Relaxed structures: NbNiPd

In NbNiPd, every Nb atom was replaced by V or Ta. Each began in the structure of NbNiPd, and the atoms and the lattice relaxed within its symmetry.

NbNiPd (Pmmn), relaxed in r2SCAN (VASP):
{"group": "Pmmn", "origin": 2, "cell": {"a": 3.713, "b": 8.21, "c": 5.632}, "sites": [["Nb", "2a", 0.25, 0.25, 0.3916], ["Nb", "2a", 0.25, 0.25, 0.8712], ["Ni", "4e", 0.25, 0.5872, 0.3833], ["Pd", "4e", 0.25, 0.5769, 0.8584]]}

NbNiPd (Pmmn), relaxed in PBEsol (VASP):
{"group": "Pmmn", "origin": 2, "cell": {"a": 3.72, "b": 8.141, "c": 5.552}, "sites": [["Nb", "2a", 0.25, 0.25, 0.3906], ["Nb", "2a", 0.25, 0.25, 0.8725], ["Ni", "4e", 0.25, 0.5865, 0.3815], ["Pd", "4e", 0.25, 0.5774, 0.8597]]}

VNiPd (Pmmn), relaxed in PBEsol (VASP):
{"group": "Pmmn", "origin": 2, "cell": {"a": 3.635, "b": 7.892, "c": 5.225}, "sites": [["Ni", "4e", 0.25, 0.5903, 0.3774], ["Pd", "4e", 0.25, 0.5814, 0.8613], ["V", "2a", 0.25, 0.25, 0.3949], ["V", "2a", 0.25, 0.25, 0.8689]]}

TaNiPd (Pmmn), relaxed in PBEsol (VASP):
{"group": "Pmmn", "origin": 2, "cell": {"a": 3.199, "b": 8.123, "c": 6.547}, "sites": [["Ni", "4e", 0.25, 0.5896, 0.3885], ["Pd", "4e", 0.25, 0.5806, 0.86], ["Ta", "2a", 0.25, 0.25, 0.3897], ["Ta", "2a", 0.25, 0.25, 0.8624]]}

VNiPd (Pmmn), held on the lattice of NbNiPd, relaxed in r2SCAN (VASP):
{"group": "Pmmn", "origin": 2, "cell": {"a": 3.713, "b": 8.21, "c": 5.633}, "sites": [["Ni", "4e", 0.25, 0.5929, 0.3845], ["Pd", "4e", 0.25, 0.5806, 0.8573], ["V", "2a", 0.25, 0.25, 0.3998], ["V", "2a", 0.25, 0.25, 0.8608]]}

VNiPd (Pmmn), held on the lattice of NbNiPd, relaxed in PBEsol (VASP):
{"group": "Pmmn", "origin": 2, "cell": {"a": 3.72, "b": 8.141, "c": 5.552}, "sites": [["Ni", "4e", 0.25, 0.5925, 0.3817], ["Pd", "4e", 0.25, 0.581, 0.859], ["V", "2a", 0.25, 0.25, 0.3964], ["V", "2a", 0.25, 0.25, 0.8647]]}
